Relaxed structures: InGa7Sb8

In InGa7Sb8, one Ga atom in 14 (site 1 of 5) was replaced by Si, Ge or Hg. All runs used one cell of 32 atoms, in which the atoms and the lattice relaxed.

InGa7Sb8 (Pmm2), relaxed in BEEF-vdW (VASP):
{"group": "Pmm2", "cell": {"a": 4.468, "b": 8.95, "c": 12.598}, "sites": [["Ga", "1c", 0.5, 0, 0.0002], ["Ga", "1d", 0.5, 0.5, 0.4992], ["Ga", "1d", 0.5, 0.5, 0.9997], ["Ga", "2g", 0, 0.2536, 0.246], ["Ga", "2g", 0, 0.2543, 0.7538], ["In", "1c", 0.5, 0, 0.5], ["Sb", "1a", 0, 0, 0.125], ["Sb", "1a", 0, 0, 0.6385], ["Sb", "1b", 0, 0.5, 0.1213], ["Sb", "1b", 0, 0.5, 0.6246], ["Sb", "2h", 0.5, 0.2517, 0.8771], ["Sb", "2h", 0.5, 0.2595, 0.3689]]}

InGa7Sb8 (Pmm2), relaxed in HSE06 (our DFT code):
{"group": "Pmm2", "cell": {"a": 4.376, "b": 8.757, "c": 12.39}, "sites": [["Ga", "1a", 0, 0, 0.0002], ["Ga", "1b", 0, 0.5, 0.4995], ["Ga", "1b", 0, 0.5, 0.9998], ["Ga", "2h", 0.5, 0.2534, 0.2462], ["Ga", "2h", 0.5, 0.254, 0.7538], ["In", "1a", 0, 0, 0.5], ["Sb", "1c", 0.5, 0, 0.1249], ["Sb", "1c", 0.5, 0, 0.6378], ["Sb", "1d", 0.5, 0.5, 0.1213], ["Sb", "1d", 0.5, 0.5, 0.6248], ["Sb", "2g", 0, 0.2517, 0.877], ["Sb", "2g", 0, 0.2594, 0.3689]]}

Si substituting for Ga (site 1 of 5) in InGa7Sb8 (Pmm2), 1 in 14, relaxed in r2SCAN (our DFT code):
32
Lattice="8.7785 0 0 0 8.7882 0 -4.3892 0 12.3537" pbc="T T T"
Si 0 0 0
Ga 0 4.394 0.033
Sb 2.18 0 1.524
Sb 6.599 0 1.524
Sb 2.2 4.394 1.5
Sb 6.578 4.394 1.5
Ga 2.173 2.235 3.04
Ga 6.605 2.235 3.04
Ga 2.173 6.553 3.04
Ga 6.605 6.553 3.04
Sb 4.389 2.269 4.529
Sb 4.389 6.519 4.529
Sb 0 2.29 4.574
Sb 0 6.498 4.574
Ga 4.389 4.394 6.142
In 0 0 6.18
In 4.389 0 6.166
Ga 0 4.394 6.209
Sb -2.221 4.394 7.728
Sb 2.221 4.394 7.728
Sb -2.201 0 7.882
Sb 2.201 0 7.882
Ga -2.191 2.225 9.314
Ga 2.191 2.225 9.314
Ga -2.191 6.564 9.314
Ga 2.191 6.564 9.314
Sb 0 2.221 10.829
Sb 0 6.568 10.829
Sb 4.389 2.206 10.857
Sb 4.389 6.582 10.857
Ga 0 0 12.316
Ga 0 4.394 12.35

Si substituting for Ga (site 1 of 5) in InGa7Sb8 (Pmm2), 1 in 14, relaxed in PBEsol (our DFT code):
32
Lattice="8.7475 0 0 0 8.7586 0 -4.3738 0 12.2887" pbc="T T T"
Si 0 0 0.001
Ga 0 4.379 0.035
Sb 2.171 0 1.517
Sb 6.577 0 1.517
Sb 2.194 4.379 1.493
Sb 6.553 4.379 1.493
Ga 2.162 2.226 3.024
Ga 6.586 2.226 3.024
Ga 2.162 6.532 3.024
Ga 6.586 6.532 3.024
Sb 4.374 2.258 4.501
Sb 4.374 6.501 4.501
Sb 0 2.286 4.556
Sb 0 6.473 4.556
In 0 0 6.146
In 4.374 0 6.13
Ga 4.374 4.379 6.102
Ga 0 4.379 6.189
Sb -2.219 4.379 7.69
Sb 2.22 4.379 7.69
Sb -2.193 0 7.838
Sb 2.193 0 7.838
Ga -2.185 2.216 9.264
Ga 2.185 2.216 9.264
Ga -2.185 6.542 9.264
Ga 2.185 6.542 9.264
Sb 0 2.214 10.77
Sb 4.374 2.195 10.8
Sb 0 6.545 10.77
Sb 4.374 6.564 10.8
Ga 0 0 12.249
Ga 0 4.379 12.285

Si substituting for Ga (site 1 of 5) in InGa7Sb8 (Pmm2), 1 in 14, relaxed in BEEF-vdW (VASP):
32
Lattice="8.9519 0 0 0 8.9689 0 -4.4759 0 12.5928" pbc="T T T"
Si 0 0 0.004
Ga 0 4.484 0.04
Sb 2.205 0 1.548
Sb 6.746 0 1.548
Sb 2.246 4.484 1.529
Sb 6.706 4.484 1.529
Ga 2.209 2.283 3.098
Ga 6.743 2.283 3.098
Ga 2.209 6.686 3.098
Ga 6.743 6.686 3.098
Sb 4.476 2.309 4.61
Sb 4.476 6.66 4.61
Sb 0 2.342 4.671
Sb 0 6.627 4.671
Ga 4.476 4.484 6.249
In 0 0 6.296
In 4.476 0 6.283
Ga 0 4.484 6.346
Sb -2.274 4.484 7.885
Sb 2.274 4.484 7.885
Sb -2.243 0 8.028
Sb 2.243 0 8.028
Ga -2.235 2.264 9.494
Ga 2.235 2.264 9.494
Ga -2.235 6.705 9.494
Ga 2.235 6.705 9.494
Sb 0 2.267 11.036
Sb 0 6.702 11.036
Sb 4.476 2.232 11.076
Sb 4.476 6.737 11.076
Ga 0 0 12.548
Ga 0 4.484 12.585

Si substituting for Ga (site 1 of 5) in InGa7Sb8 (Pmm2), 1 in 14, relaxed in HSE06 (our DFT code):
32
Lattice="8.778 0 0 0 8.7829 0 -4.389 0 12.3784" pbc="T T T"
Si 0 0 0.003
Ga 0 4.391 0.028
Sb 2.179 0 1.518
Sb 6.599 0 1.518
Sb 2.2 4.391 1.506
Sb 6.579 4.391 1.506
Ga 2.175 2.227 3.046
Ga 6.603 2.227 3.046
Ga 2.175 6.556 3.046
Ga 6.603 6.556 3.046
Sb 4.389 2.267 4.543
Sb 4.389 6.516 4.543
Sb 0 2.285 4.583
Sb 0 6.497 4.583
In 0 0 6.192
In 4.389 0 6.178
Ga 0 4.391 6.218
Ga 4.389 4.391 6.158
Sb -2.219 4.391 7.744
Sb 2.219 4.391 7.744
Sb -2.201 0 7.892
Sb 2.201 0 7.892
Ga -2.191 2.223 9.333
Ga 2.191 2.223 9.333
Ga -2.191 6.56 9.333
Ga 2.191 6.56 9.333
Sb 0 2.215 10.852
Sb 4.389 2.197 10.882
Sb 0 6.568 10.852
Sb 4.389 6.586 10.882
Ga 0 0 12.351
Ga 0 4.391 12.375

Ge substituting for Ga (site 1 of 5) in InGa7Sb8 (Pmm2), 1 in 14, relaxed in r2SCAN (our DFT code):
32
Lattice="8.7907 0 0 0 8.7895 0 -4.3954 0 12.3768" pbc="T T T"
Ga 0 4.395 0.033
Ga 4.395 4.395 0
Sb 2.204 4.395 1.505
Sb 6.586 4.395 1.505
Sb 2.235 0 1.561
Sb 6.556 0 1.561
Ga 2.193 2.236 3.055
Ga 6.598 2.236 3.055
Ga 2.193 6.553 3.055
Ga 6.598 6.553 3.055
Sb 0 2.278 4.567
Sb 4.395 2.282 4.562
Sb 0 6.511 4.567
Sb 4.395 6.507 4.562
In 0 0 6.199
In 4.395 0 6.184
Ga 0 4.395 6.179
Ga 4.395 4.395 6.183
Sb -2.198 4.395 7.724
Sb 2.198 4.395 7.724
Sb -2.204 0 7.902
Sb 2.204 0 7.902
Ga -2.186 2.238 9.323
Ga 2.186 2.238 9.323
Ga -2.186 6.552 9.323
Ga 2.186 6.552 9.323
Sb 4.395 2.263 10.834
Sb 4.395 6.526 10.834
Sb 0 2.22 10.853
Sb 0 6.57 10.853
Ga 0 0 12.35
Ge 4.395 0 12.369

Ge substituting for Ga (site 1 of 5) in InGa7Sb8 (Pmm2), 1 in 14, relaxed in PBEsol (our DFT code):
32
Lattice="8.7607 0 0 0 8.7602 0 -4.3803 0 12.3116" pbc="T T T"
Ga 0 4.38 0.036
Ga 4.38 4.38 0
Sb 2.198 4.38 1.498
Sb 6.563 4.38 1.498
Sb 2.226 0 1.552
Sb 6.534 0 1.552
Ga 2.182 2.228 3.039
Ga 6.579 2.228 3.039
Ga 2.182 6.532 3.039
Ga 6.579 6.532 3.039
Sb 0 2.272 4.548
Sb 4.38 2.272 4.534
Sb 0 6.488 4.548
Sb 4.38 6.488 4.534
In 4.38 0 6.147
Ga 4.38 4.38 6.146
In 0 0 6.166
Ga 0 4.38 6.156
Sb -2.196 4.38 7.686
Sb 2.196 4.38 7.686
Sb -2.198 0 7.858
Sb 2.198 0 7.858
Ga -2.179 2.229 9.273
Ga 2.179 2.229 9.273
Ga -2.179 6.531 9.273
Ga 2.179 6.531 9.273
Sb 0 2.213 10.795
Sb 4.38 2.251 10.778
Sb 0 6.547 10.795
Sb 4.38 6.509 10.778
Ga 0 0 12.28
Ge 4.38 0 12.306

Ge substituting for Ga (site 1 of 5) in InGa7Sb8 (Pmm2), 1 in 14, relaxed in BEEF-vdW (VASP):
32
Lattice="8.9698 0 0 0 8.9749 0 -4.4849 0 12.6198" pbc="T T T"
Ga 0 4.487 0.037
Sb 2.25 4.487 1.535
Sb 6.719 4.487 1.535
Sb 2.273 0 1.591
Sb 6.697 0 1.591
Ga 2.233 2.286 3.117
Ga 6.737 2.286 3.117
Ga 2.233 6.689 3.117
Ga 6.737 6.689 3.117
Sb 4.485 2.326 4.649
Sb 4.485 6.649 4.649
Sb 0 2.328 4.665
Sb 0 6.646 4.665
In 0 0 6.319
In 4.485 0 6.304
Ga 0 4.487 6.312
Ga 4.485 4.487 6.295
Sb -2.249 4.487 7.88
Sb 2.249 4.487 7.88
Sb -2.249 0 8.05
Sb 2.249 0 8.05
Ga -2.228 2.28 9.503
Ga 2.228 2.28 9.503
Ga -2.228 6.695 9.503
Ga 2.228 6.695 9.503
Sb 4.485 2.298 11.049
Sb 4.485 6.677 11.049
Sb 0 2.267 11.066
Sb 0 6.708 11.066
Ga 0 0 12.587
Ge 4.485 0 12.617
Ga 0 4.487 12.617

Ge substituting for Ga (site 1 of 5) in InGa7Sb8 (Pmm2), 1 in 14, relaxed in HSE06 (our DFT code):
32
Lattice="8.7769 0 0 0 8.7869 0 -4.3885 0 12.4201" pbc="T T T"
Ga 0 4.393 0.027
Ga 4.388 4.393 0
Sb 2.201 4.393 1.514
Sb 6.576 4.393 1.514
Sb 2.237 0 1.565
Sb 6.54 0 1.565
Ga 2.196 2.232 3.067
Ga 6.581 2.232 3.067
Ga 2.196 6.555 3.067
Ga 6.581 6.555 3.067
Sb 0 2.273 4.581
Sb 4.388 2.284 4.59
Sb 0 6.514 4.581
Sb 4.388 6.503 4.59
In 0 0 6.216
In 4.388 0 6.205
Ga 0 4.393 6.191
Ga 4.388 4.393 6.215
Sb -2.188 4.393 7.753
Sb 2.188 4.393 7.753
Sb -2.199 0 7.922
Sb 2.199 0 7.922
Ga -2.182 2.237 9.353
Ga 2.182 2.237 9.353
Ga -2.182 6.55 9.353
Ga 2.182 6.55 9.353
Sb 0 2.217 10.892
Sb 4.388 2.257 10.872
Sb 4.388 6.53 10.872
Sb 0 6.57 10.892
Ge -4.388 0 12.418
Ga 0 0 12.393

Hg substituting for Ga (site 1 of 5) in InGa7Sb8 (Pmm2), 1 in 14, relaxed in r2SCAN (our DFT code):
32
Lattice="8.7265 0 0 0 8.765 0 -4.3633 0 12.4782" pbc="T T T"
Ga 4.363 0 0.01
Ga 4.363 4.382 0.001
Sb 2.178 4.382 1.512
Sb 6.548 4.382 1.512
Sb 2.245 0 1.629
Sb 6.481 0 1.629
Ga 2.213 2.225 3.083
Ga 6.513 2.225 3.083
Ga 2.213 6.539 3.083
Ga 6.513 6.539 3.083
Sb 0 2.265 4.574
Sb 0 6.5 4.574
Sb 4.363 2.306 4.653
Sb 4.363 6.459 4.653
In 0 0 6.23
In 4.363 0 6.244
Ga 0 4.382 6.169
Ga 4.363 4.382 6.294
Sb -2.137 4.382 7.766
Sb 2.137 4.382 7.766
Sb -2.176 0 7.981
Sb 2.176 0 7.981
Ga -2.171 2.255 9.391
Ga 2.171 2.255 9.391
Ga -2.171 6.51 9.391
Ga 2.171 6.51 9.391
Sb 4.363 2.267 10.876
Sb 4.363 6.498 10.876
Sb 0 2.203 10.954
Sb 0 6.562 10.954
Hg 4.363 0 12.465
Ga 4.363 4.382 12.454

Hg substituting for Ga (site 1 of 5) in InGa7Sb8 (Pmm2), 1 in 14, relaxed in PBEsol (our DFT code):
32
Lattice="8.6918 0 0 0 8.7338 0 -4.3459 0 12.4125" pbc="T T T"
Ga 4.346 0 0.01
Ga 4.346 4.367 0.001
Sb 2.168 4.367 1.503
Sb 6.524 4.367 1.503
Sb 2.232 0 1.616
Sb 6.46 0 1.616
Ga 2.206 2.217 3.065
Ga 6.486 2.217 3.065
Ga 2.206 6.517 3.065
Ga 6.486 6.517 3.065
Sb 0 2.256 4.547
Sb 0 6.478 4.547
Sb 4.346 2.3 4.63
Sb 4.346 6.434 4.63
Ga 0 4.367 6.134
In 0 0 6.194
In 4.346 0 6.207
Ga 4.346 4.367 6.269
Sb -2.126 4.367 7.727
Sb 2.126 4.367 7.727
Sb -2.168 0 7.939
Sb 2.168 0 7.939
Ga -2.162 2.247 9.342
Ga 2.162 2.247 9.342
Ga -2.162 6.486 9.342
Ga 2.162 6.486 9.342
Sb 4.346 2.25 10.825
Sb 4.346 6.484 10.825
Sb 0 2.194 10.897
Sb 0 6.54 10.897
Hg 4.346 0 12.406
Ga 4.346 4.367 12.383

Hg substituting for Ga (site 1 of 5) in InGa7Sb8 (Pmm2), 1 in 14, relaxed in BEEF-vdW (VASP):
32
Lattice="8.9064 0 0 0 8.9601 0 -4.4532 0 12.7432" pbc="T T T"
Ga 4.453 0 0.006
Sb 2.223 4.48 1.543
Sb 6.684 4.48 1.543
Sb 2.3 0 1.677
Sb 6.607 0 1.677
Ga 2.261 2.279 3.151
Ga 6.645 2.279 3.151
Ga 2.261 6.681 3.151
Ga 6.645 6.681 3.151
Sb 0 2.316 4.674
Sb 0 6.645 4.674
Sb 4.453 2.359 4.758
Sb 4.453 6.601 4.758
Ga 0 4.48 6.299
In 0 0 6.358
In 4.453 0 6.375
Ga 4.453 4.48 6.433
Sb -2.179 4.48 7.931
Sb 2.179 4.48 7.931
Sb -2.22 0 8.145
Sb 2.22 0 8.145
Ga -2.215 2.303 9.585
Ga 2.215 2.303 9.585
Ga -2.215 6.657 9.585
Ga 2.215 6.657 9.585
Sb 4.453 2.32 11.102
Sb 4.453 6.64 11.102
Sb 0 2.252 11.186
Sb 0 6.708 11.186
Hg 4.453 0 12.732
Ga 0 4.48 12.742
Ga 4.453 4.48 12.713

Hg substituting for Ga (site 1 of 5) in InGa7Sb8 (Pmm2), 1 in 14, relaxed in HSE06 (our DFT code):
32
Lattice="8.7527 0 0 0 8.7472 0 -4.3764 0 12.5038" pbc="T T T"
Ga 4.376 0 0.024
Ga 4.376 4.374 0
Sb 2.189 4.374 1.519
Sb 6.564 4.374 1.519
Sb 2.246 0 1.621
Sb 6.507 0 1.621
Ga 2.219 2.216 3.094
Ga 6.534 2.216 3.094
Ga 2.219 6.532 3.094
Ga 6.534 6.532 3.094
Sb 0 2.257 4.584
Sb 0 6.49 4.584
Sb 4.376 2.295 4.66
Sb 4.376 6.452 4.66
In 0 0 6.245
Ga 0 4.374 6.186
In 4.376 0 6.263
Ga 4.376 4.374 6.306
Sb -2.145 4.374 7.78
Sb 2.145 4.374 7.78
Sb -2.182 0 7.984
Sb 2.182 0 7.984
Ga -2.175 2.248 9.412
Ga 2.175 2.248 9.412
Ga -2.175 6.499 9.412
Ga 2.175 6.499 9.412
Sb 4.376 2.264 10.89
Sb 4.376 6.483 10.89
Sb 0 2.195 10.974
Sb 0 6.552 10.974
Hg 4.376 0 12.496
Ga 4.376 4.374 12.496
